Relaxed structures: HgGeSb2

Films of HgGeSb2 with (110) faces were cut to different thicknesses. Each has the bulk's composition, and bare surfaces. Indices refer to the conventional cell of the ordered crystal (I-42d). The in-plane lattice was held at the bulk's, and all atoms relaxed.

HgGeSb2 (I-42d), relaxed in GAM (VASP):
{"group": "I-42d", "cell": {"a": 6.613, "c": 12.738}, "sites": [["Ge", "4b", 0, 0, 0.5], ["Hg", "4a", 0, 0, 0], ["Sb", "8d", 0.227, 0.75, 0.625]]}

The (110) surface of HgGeSb2 (I-42d), 4.5 Å film, relaxed in r2SCAN (our DFT code):
8
Lattice="7.6638 0.0114 0 -2.3628 7.2905 0 0 0 15.3813" pbc="T T F"
Sb 2.406 1.04 5.925
Sb 5.125 4.777 6.695
Ge 0.355 0.026 7.17
Hg 2.572 3.29 7.489
Hg 1.39 6.935 7.892
Ge -0.826 3.671 8.211
Sb 6.307 1.132 8.686
Sb 1.224 4.685 9.456

The (110) surface of HgGeSb2 (I-42d), 4.5 Å film, relaxed in PBEsol (our DFT code):
8
Lattice="7.6308 0.0001 0 -2.3633 7.2556 0 0 0 15.3813" pbc="T T F"
Sb 2.386 1.042 5.956
Sb 5.073 4.721 6.671
Ge -2.007 7.253 7.198
Hg 2.585 3.31 7.475
Hg 1.403 6.937 7.906
Ge -0.825 3.625 8.183
Sb 6.254 1.093 8.711
Sb 1.204 4.67 9.425

The (110) surface of HgGeSb2 (I-42d), 4.5 Å film, relaxed in GAM (VASP):
8
Lattice="7.9017 0.0429 0 -2.4066 7.5264 0 0 0 15.3813" pbc="T T F"
Sb 2.486 1.072 5.844
Sb 5.371 5.002 6.727
Ge 0.38 0.057 7.111
Hg 2.583 3.353 7.497
Hg 1.379 7.116 7.885
Ge -0.823 3.82 8.27
Sb 6.574 1.239 8.654
Sb 1.283 4.835 9.537

The (110) surface of HgGeSb2 (I-42d), 6.7 Å film, relaxed in r2SCAN (our DFT code):
12
Lattice="7.6638 0.0114 0 -2.3628 7.2905 0 0 0 17.6228" pbc="T T F"
Sb 2.455 0.788 6.161
Sb 5.427 4.698 6.485
Hg 2.953 3.42 6.931
Ge -2.185 7.277 7.048
Hg 3.375 0.338 8.811
Sb 6.211 1.043 8.767
Ge 6.363 3.744 8.811
Sb 1.219 4.713 8.855
Ge 2.719 3.486 10.575
Hg -2.049 7.074 10.692
Sb 5.165 4.338 11.137
Sb 2.661 1.072 11.462

The (110) surface of HgGeSb2 (I-42d), 6.7 Å film, relaxed in PBEsol (our DFT code):
12
Lattice="7.6308 0.0001 0 -2.3633 7.2556 0 0 0 17.6228" pbc="T T F"
Sb 2.429 0.744 6.181
Sb 5.382 4.657 6.493
Hg 2.948 3.35 6.964
Ge -2.21 7.226 7.113
Hg 3.348 0.339 8.811
Sb 6.156 1.023 8.85
Ge 6.319 3.723 8.811
Sb 1.205 4.713 8.773
Ge 2.71 3.491 10.51
Hg -2.002 7.043 10.658
Sb 5.14 4.324 11.13
Sb 2.679 1.088 11.442

The (110) surface of HgGeSb2 (I-42d), 6.7 Å film, relaxed in GAM (VASP):
12
Lattice="7.9017 0.0429 0 -2.4066 7.5264 0 0 0 17.6228" pbc="T T F"
Sb 2.497 0.794 6.073
Sb 5.649 4.923 6.435
Hg 3.071 3.551 6.731
Ge 0.158 0.013 6.945
Sb 6.445 1.122 8.723
Hg 3.498 0.35 8.811
Ge 6.588 3.886 8.811
Sb 1.27 4.835 8.9
Ge 2.784 3.63 10.678
Hg -2.085 7.292 10.892
Sb 5.311 4.457 11.188
Sb 2.766 1.165 11.55

The (110) surface of HgGeSb2 (I-42d), 9.0 Å film, relaxed in r2SCAN (our DFT code):
16
Lattice="7.6638 0.0114 0 -2.3628 7.2905 0 0 0 19.8643" pbc="T T F"
Sb 2.433 0.803 6.058
Sb 5.439 4.724 6.496
Hg 3.012 3.362 6.954
Ge -2.093 7.275 7.17
Hg 3.511 0.037 8.582
Sb 6.216 1.067 8.82
Ge 6.403 3.755 8.789
Sb 1.295 4.545 8.871
Sb 2.384 1.061 11.044
Sb 5.127 4.551 10.994
Ge 2.572 3.749 11.075
Hg 7.343 0.042 11.282
Ge 1.739 7.281 12.694
Hg -0.819 3.356 12.911
Sb 1.607 4.718 13.369
Sb 6.265 0.809 13.806

The (110) surface of HgGeSb2 (I-42d), 9.0 Å film, relaxed in PBEsol (our DFT code):
16
Lattice="7.6308 0.0001 0 -2.3633 7.2556 0 0 0 19.8643" pbc="T T F"
Sb 2.414 0.789 6.073
Sb 5.406 4.696 6.514
Hg 3.008 3.324 6.987
Ge -2.098 7.237 7.23
Hg 3.497 0.039 8.565
Ge 6.373 3.733 8.801
Sb 6.168 1.048 8.877
Sb 1.298 4.53 8.858
Sb 2.353 1.048 10.987
Sb 5.113 4.53 11.006
Ge 2.558 3.733 11.063
Hg 7.313 0.039 11.299
Ge 1.717 7.237 12.635
Hg -0.807 3.324 12.877
Sb 1.591 4.696 13.351
Sb 6.229 0.79 13.791

The (110) surface of HgGeSb2 (I-42d), 9.0 Å film, relaxed in GAM (VASP):
16
Lattice="7.9017 0.0429 0 -2.4066 7.5264 0 0 0 19.8643" pbc="T T F"
Sb 2.453 0.82 5.898
Sb 5.647 4.949 6.4
Hg 3.118 3.496 6.715
Ge 0.23 0.022 7.009
Hg 1.28 7.518 8.461
Sb 6.459 1.156 8.754
Ge 6.609 3.92 8.753
Sb 1.339 4.655 8.827
Sb 5.29 4.676 11.038
Sb 2.508 1.135 11.11
Ge 2.658 3.899 11.112
Hg 5.23 7.539 11.403
Ge 4.181 0.043 12.856
Hg -0.833 3.474 13.149
Sb 1.696 4.927 13.464
Sb 6.404 0.842 13.967

The (110) surface of HgGeSb2 (I-42d), 11.2 Å film, relaxed in r2SCAN (our DFT code):
20
Lattice="7.6638 0.0114 0 -2.3628 7.2905 0 0 0 22.1058" pbc="T T F"
Sb 2.482 0.751 6.004
Sb 5.447 4.677 6.584
Hg 2.999 3.303 6.942
Ge -2.045 7.259 7.142
Hg 3.502 0.023 8.558
Sb 6.221 1.028 8.757
Sb 1.27 4.515 8.839
Ge 6.395 3.708 8.878
Sb 2.548 1.061 11.035
Hg 7.611 0.05 11.053
Ge 2.522 3.744 11.053
Sb 5.082 4.55 11.071
Ge 3.756 0.074 13.228
Sb 6.251 1.069 13.349
Sb 1.402 4.696 13.267
Hg 6.364 3.965 13.548
Ge -2.235 6.998 14.964
Hg 3.089 3.427 15.163
Sb 2.541 0.674 15.522
Sb 5.356 4.71 16.101

The (110) surface of HgGeSb2 (I-42d), 11.2 Å film, relaxed in PBEsol (our DFT code):
20
Lattice="7.6308 0.0001 0 -2.3633 7.2556 0 0 0 22.1058" pbc="T T F"
Sb 2.458 0.741 6.021
Sb 5.414 4.638 6.631
Hg 2.987 3.265 6.986
Ge -2.049 7.217 7.213
Hg 3.468 0.01 8.541
Sb 6.159 0.994 8.809
Sb 1.262 4.489 8.837
Ge 6.357 3.669 8.916
Sb 2.537 1.042 11.003
Hg 7.584 0.034 11.053
Ge 2.506 3.721 11.053
Sb 5.062 4.52 11.103
Ge 3.748 0.075 13.19
Sb 6.23 1.092 13.297
Sb 1.39 4.666 13.269
Hg 6.333 3.955 13.565
Ge -2.229 6.968 14.893
Hg 3.088 3.404 15.12
Sb 2.534 0.672 15.475
Sb 5.324 4.689 16.085

The (110) surface of HgGeSb2 (I-42d), 11.2 Å film, relaxed in GAM (VASP):
20
Lattice="7.9017 0.0429 0 -2.4066 7.5264 0 0 0 22.1058" pbc="T T F"
Sb 2.51 0.753 5.832
Sb 5.657 4.896 6.415
Hg 3.112 3.436 6.664
Ge -2.132 7.517 6.928
Hg 1.232 7.51 8.476
Sb 6.445 1.125 8.625
Ge 6.606 3.878 8.769
Sb 1.323 4.623 8.76
Sb 5.247 4.696 11.036
Hg 7.867 0.068 11.053
Sb 2.655 1.126 11.07
Ge 2.612 3.883 11.053
Ge 3.854 0.087 13.337
Sb 1.509 4.88 13.345
Sb 6.422 1.093 13.48
Hg -1.264 4.072 13.63
Ge -2.313 7.268 15.178
Hg 3.192 3.546 15.442
Sb 2.592 0.674 15.691
Sb 5.557 4.949 16.274
